Magnetic moments of HoCo2Ge (Pnma)

The starting structure is that of HoPd2Ge (Pnma), with Pd replaced by Co.

Method
VASP relaxed the atoms and the lattice in PBE, with PBE PAW potentials (Co, Ge_d, Ho_3), a 520 eV cutoff, Gaussian smearing of 0.1 eV and 4×4×5 k-points along the computed cell's own vectors. The spins are collinear and spin–orbit coupling is left out, so no moment has an orbital part. An atom's moment is the part within a sphere round it, so the atoms' moments needn't add up to the cell's. In a test, such moments on V to Ni lay typically 0.2 to 0.4 μB from measured ordered moments. In a test, a search of spin orders like the one below ended with antiparallel spins for three in four known antiferromagnets, and with parallel ones for seven in eight ferromagnets.

Computing times, on virtual CPUs of a shared Intel Xeon server
Method | k-points | Work | Runs | Total CPU time
PBE (VASP) | 4×4×5 | 1 cell of 16 atoms, relaxed | 4 | 2.3 h
A total includes any relaxation, mostly from another method's geometry, and further runs for band edges, spin states, other properties or references, whose cells and meshes can differ.

A machine-learned potential finds that the relaxed structure, once disturbed, distorts and gains about 38 meV per atom or more. The 4f electrons of Ho are frozen in the core, as in Ho³⁺, so no computed moment includes theirs. By Hund's rules the free ion has 10 μB, from spin and orbit together, and a crystal's field can lower that. The PBE formation energy is against the pure elements, each relaxed by the same method, and has no fitted corrections. In a test on known compounds, such values lay typically 0.05 eV per atom from measured enthalpies, and over 0.18 in one case of ten. It doesn't show whether the crystal is stable against other compounds.

Structure
The crystal is orthorhombic (Pnma). Its 16-atom cell in JSON:
{"lattice_angstrom": [[7.1208, 0.0, 0.0], [0.0, 6.4412, 0.0], [0.0, 0.0, 5.447]], "species": ["Co", "Co", "Co", "Co", "Co", "Co", "Co", "Co", "Ge", "Ge", "Ge", "Ge", "Ho", "Ho", "Ho", "Ho"], "fractional": [[0.329, 0.5563, 0.5885], [0.671, 0.4437, 0.4115], [0.171, 0.4437, 0.0885], [0.671, 0.0563, 0.4115], [0.829, 0.5563, 0.9115], [0.329, 0.9437, 0.5885], [0.829, 0.9437, 0.9115], [0.171, 0.0563, 0.0885], [0.1206, 0.75, 0.8478], [0.8794, 0.25, 0.1522], [0.3794, 0.25, 0.3478], [0.6206, 0.75, 0.6522], [0.4694, 0.75, 0.1484], [0.5306, 0.25, 0.8516], [0.0306, 0.25, 0.6484], [0.9694, 0.75, 0.3516]]}

Spin moments in μB, without the 4f electrons of Ho, in the same order of atoms:
PBE: 0.64 0.64 0.64 0.64 0.64 0.64 0.64 0.64 −0.01 −0.01 −0.01 −0.01 −0.10 −0.10 −0.10 −0.10

Results
Property | Method and value
Net spin moment of the 16-atom cell, without the 4f electrons of Ho | PBE gives 4.54 μB
Formation energy | PBE gives −0.389 eV/atom
Volume | PBE gives 15.61 Å³ per atom

In PBE the state given has parallel spins, and no gap or one of under 0.1 eV. Its spins started with sizes of 2.5 μB on Co. The crystal was first relaxed from a start with parallel spins, and two other patterns of signs were then tried at that geometry. The first state is the one given. The nearest other had no atom with a moment of 0.1 μB or more, with a net moment of 0.00 μB for this cell, and lay 12 meV per atom of Co above it. An order that wasn't tried may lie lower. The relaxation kept the symmetry of the atoms and their starting spins. Any distortions of under 0.02 Å were then averaged out.